Relaxed structures: La2Pd3PtAgGa3

Biaxial strain was applied to La2Pd3PtAgGa3 in the (001) plane. Positive strain is tensile. Indices refer to the conventional cell of the ordered crystal (Cm). On the tetragonal axes of the simpler crystal in which Pd and Pt aren't told apart, (001) is of the type {001}. The atoms and the rest of the lattice relaxed, so that the only stress is the imposed one.

La2Pd3PtAgGa3 (Cm), relaxed in r2SCAN (doubtful: it relaxed to a cell whose proportions differ from the given one's by over 8%):
{"group": "Cm", "cell": {"a": 8.594, "b": 8.637, "c": 11.564, "beta": 111.8}, "sites": [["Ag", "4b", 0.4998, 0.2553, 0.4997], ["Ga", "2a", 0.1883, 0.5, 0.8777], ["Ga", "2a", 0.1915, 0, 0.8818], ["Ga", "2a", 0.2474, 0.5, 0.5], ["Ga", "2a", 0.2524, 0, 0.5], ["Ga", "4b", 0.0604, 0.2503, 0.1206], ["La", "2a", 0.3738, 0.5, 0.2489], ["La", "2a", 0.3749, 0, 0.2481], ["La", "4b", 0.3751, 0.2493, 0.7503], ["Pd", "2a", 0.0752, 0, 0.6506], ["Pd", "2a", 0.4991, 0.5, 0.0005], ["Pd", "4b", 0.1761, 0.2501, 0.3522], ["Pd", "4b", 0.2499, 0.2511, 0.9995], ["Pt", "2a", 0.0017, 0.5, 0.0011], ["Pt", "2a", 0.0726, 0.5, 0.6464]]}

La2Pd3PtAgGa3 (Cm), -1% biaxial strain in the (001) plane, relaxed in PBEsol:
{"group": "Cm", "cell": {"a": 8.093, "b": 8.154, "c": 12.28, "beta": 109.23}, "sites": [["Ag", "4b", 0.0001, 0.2534, 0.5001], ["Ga", "2a", 0.2487, 0, 0.5006], ["Ga", "2a", 0.2515, 0.5, 0.5001], ["Ga", "2a", 0.3128, 0.5, 0.1269], ["Ga", "2a", 0.3142, 0, 0.1269], ["Ga", "4b", 0.4364, 0.2495, 0.8726], ["La", "2a", 0.1222, 0.5, 0.7451], ["La", "2a", 0.1229, 0, 0.745], ["La", "4b", 0.1278, 0.2503, 0.2558], ["Pd", "2a", 0.4213, 0, 0.3436], ["Pd", "2a", 0.4997, 0.5, 0.9994], ["Pd", "4b", 0.2503, 0.25, 0.0005], ["Pd", "4b", 0.3279, 0.2503, 0.6558], ["Pt", "2a", 0.4218, 0.5, 0.3436], ["Pt", "2a", 0.4997, 0, 0.9991]]}

La2Pd3PtAgGa3 (Cm), -1% biaxial strain in the (001) plane, relaxed in r2SCAN (doubtful: it relaxed to a cell whose proportions differ from the given one's by over 8%):
{"group": "Cm", "cell": {"a": 8.508, "b": 8.551, "c": 11.704, "beta": 111.3}, "sites": [["Ag", "4b", 0.4999, 0.2557, 0.4997], ["Ga", "2a", 0.1881, 0.5, 0.877], ["Ga", "2a", 0.191, 0, 0.8811], ["Ga", "2a", 0.2473, 0.5, 0.4999], ["Ga", "2a", 0.2525, 0, 0.5001], ["Ga", "4b", 0.0608, 0.2499, 0.1213], ["La", "2a", 0.374, 0.5, 0.2494], ["La", "2a", 0.3752, 0, 0.2486], ["La", "4b", 0.3748, 0.2495, 0.7499], ["Pd", "2a", 0.0761, 0, 0.6525], ["Pd", "2a", 0.499, 0.5, 0.0003], ["Pd", "4b", 0.1753, 0.2499, 0.3506], ["Pd", "4b", 0.2499, 0.2511, 0.9994], ["Pt", "2a", 0.0018, 0.5, 0.0013], ["Pt", "2a", 0.0735, 0.5, 0.648]]}

La2Pd3PtAgGa3 (Cm), -2% biaxial strain in the (001) plane, relaxed in PBEsol:
{"group": "Cm", "cell": {"a": 8.011, "b": 8.072, "c": 12.407, "beta": 108.83}, "sites": [["Ag", "4b", 0.0001, 0.2467, 0.5001], ["Ga", "2a", 0.2484, 0.5, 0.5002], ["Ga", "2a", 0.2522, 0, 0.5006], ["Ga", "2a", 0.3129, 0.5, 0.1271], ["Ga", "2a", 0.3138, 0, 0.1268], ["Ga", "4b", 0.4362, 0.2495, 0.8726], ["La", "2a", 0.1224, 0.5, 0.7454], ["La", "2a", 0.123, 0, 0.7453], ["La", "4b", 0.1277, 0.2504, 0.2555], ["Pd", "2a", 0.4217, 0.5, 0.3424], ["Pd", "2a", 0.4996, 0.5, 0.9994], ["Pd", "4b", 0.2502, 0.25, 0.0005], ["Pd", "4b", 0.3286, 0.2503, 0.6571], ["Pt", "2a", 0.4208, 0, 0.342], ["Pt", "2a", 0.4996, 0, 0.9992]]}

La2Pd3PtAgGa3 (Cm), -2% biaxial strain in the (001) plane, relaxed in r2SCAN (doubtful: it relaxed to a cell whose proportions differ from the given one's by over 8%):
{"group": "Cm", "cell": {"a": 8.422, "b": 8.465, "c": 11.876, "beta": 110.76}, "sites": [["Ag", "4b", 0.4999, 0.2559, 0.4997], ["Ga", "2a", 0.1876, 0.5, 0.8755], ["Ga", "2a", 0.1899, 0, 0.8794], ["Ga", "2a", 0.2472, 0.5, 0.4998], ["Ga", "2a", 0.2526, 0, 0.5002], ["Ga", "4b", 0.0617, 0.2497, 0.1229], ["La", "2a", 0.375, 0.5, 0.251], ["La", "2a", 0.3759, 0, 0.2502], ["La", "4b", 0.374, 0.2495, 0.7484], ["Pd", "2a", 0.0766, 0, 0.6539], ["Pd", "2a", 0.499, 0.5, 0.0003], ["Pd", "4b", 0.1746, 0.2499, 0.3492], ["Pd", "4b", 0.2499, 0.2511, 0.9995], ["Pt", "2a", 0.0017, 0.5, 0.001], ["Pt", "2a", 0.0743, 0.5, 0.6494]]}

La2Pd3PtAgGa3 (Cm), -3% biaxial strain in the (001) plane, relaxed in PBEsol:
{"group": "Cm", "cell": {"a": 7.93, "b": 7.989, "c": 12.526, "beta": 108.44}, "sites": [["Ag", "4b", 0.4998, 0.2467, 0.4999], ["Ga", "2a", 0.1859, 0.5, 0.8728], ["Ga", "2a", 0.187, 0, 0.8732], ["Ga", "2a", 0.2479, 0, 0.4997], ["Ga", "2a", 0.2516, 0.5, 0.4993], ["Ga", "4b", 0.0637, 0.2504, 0.1275], ["La", "2a", 0.3766, 0.5, 0.254], ["La", "2a", 0.3774, 0, 0.2543], ["La", "4b", 0.3727, 0.2496, 0.7451], ["Pd", "2a", 0.0002, 0, 0.0006], ["Pd", "2a", 0.0799, 0.5, 0.6585], ["Pd", "4b", 0.1709, 0.2497, 0.3419], ["Pd", "4b", 0.2497, 0.25, 0.9994], ["Pt", "2a", 0.0004, 0.5, 0.0008], ["Pt", "2a", 0.0796, 0, 0.6592]]}

La2Pd3PtAgGa3 (Cm), -3% biaxial strain in the (001) plane, relaxed in r2SCAN (doubtful: it relaxed to a cell whose proportions differ from the given one's by over 8%):
{"group": "Cm", "cell": {"a": 8.336, "b": 8.378, "c": 12.054, "beta": 110.23}, "sites": [["Ag", "4b", 0.0002, 0.2552, 0.5003], ["Ga", "2a", 0.2474, 0, 0.5003], ["Ga", "2a", 0.2525, 0.5, 0.4998], ["Ga", "2a", 0.312, 0, 0.1231], ["Ga", "2a", 0.3123, 0.5, 0.1255], ["Ga", "4b", 0.4379, 0.2498, 0.8753], ["La", "2a", 0.1233, 0.5, 0.7471], ["La", "2a", 0.1243, 0, 0.7476], ["La", "4b", 0.1266, 0.2502, 0.2536], ["Pd", "2a", 0.4225, 0, 0.3456], ["Pd", "2a", 0.4992, 0.5, 0.9997], ["Pd", "4b", 0.2504, 0.2506, 0.0004], ["Pd", "4b", 0.3261, 0.2499, 0.6522], ["Pt", "2a", 0.0003, 0.5, 0.9992], ["Pt", "2a", 0.4237, 0.5, 0.3484]]}

La2Pd3PtAgGa3 (Cm), -3% biaxial strain in the (001) plane, other dimensions held, relaxed in PBEsol:
{"group": "Cm", "cell": {"a": 7.93, "b": 7.989, "c": 12.096, "beta": 109.13}, "sites": [["Ag", "4b", 0.4998, 0.2461, 0.4997], ["Ga", "2a", 0.1857, 0, 0.8719], ["Ga", "2a", 0.1859, 0.5, 0.8717], ["Ga", "2a", 0.2489, 0, 0.4997], ["Ga", "2a", 0.2506, 0.5, 0.4989], ["Ga", "4b", 0.0644, 0.2499, 0.1289], ["La", "2a", 0.3764, 0.5, 0.2544], ["La", "2a", 0.3775, 0, 0.2537], ["La", "4b", 0.3728, 0.2491, 0.7454], ["Pd", "2a", 0.0003, 0, 0.0008], ["Pd", "2a", 0.0793, 0.5, 0.6563], ["Pd", "4b", 0.1722, 0.2493, 0.3445], ["Pd", "4b", 0.2497, 0.25, 0.9995], ["Pt", "2a", 0.0004, 0.5, 0.0009], ["Pt", "2a", 0.0772, 0, 0.6557]]}

La2Pd3PtAgGa3 (Cm), -3% biaxial strain in the (001) plane, other dimensions held, relaxed in r2SCAN (doubtful: it relaxed to a cell whose proportions differ from the given one's by over 8%):
{"group": "Cm", "cell": {"a": 8.336, "b": 8.378, "c": 11.516, "beta": 111.2}, "sites": [["Ag", "4b", 0.4997, 0.2566, 0.4995], ["Ga", "2a", 0.1879, 0.5, 0.8749], ["Ga", "2a", 0.189, 0, 0.879], ["Ga", "2a", 0.2486, 0.5, 0.4995], ["Ga", "2a", 0.251, 0, 0.4997], ["Ga", "4b", 0.062, 0.249, 0.1237], ["La", "2a", 0.374, 0.5, 0.2496], ["La", "2a", 0.3762, 0, 0.2503], ["La", "4b", 0.3746, 0.2493, 0.7494], ["Pd", "2a", 0.0759, 0, 0.6524], ["Pd", "2a", 0.4991, 0.5, 0.0005], ["Pd", "4b", 0.1755, 0.2497, 0.351], ["Pd", "4b", 0.25, 0.251, 0.9996], ["Pt", "2a", 0.0017, 0.5, 0.0012], ["Pt", "2a", 0.0732, 0.5, 0.6466]]}
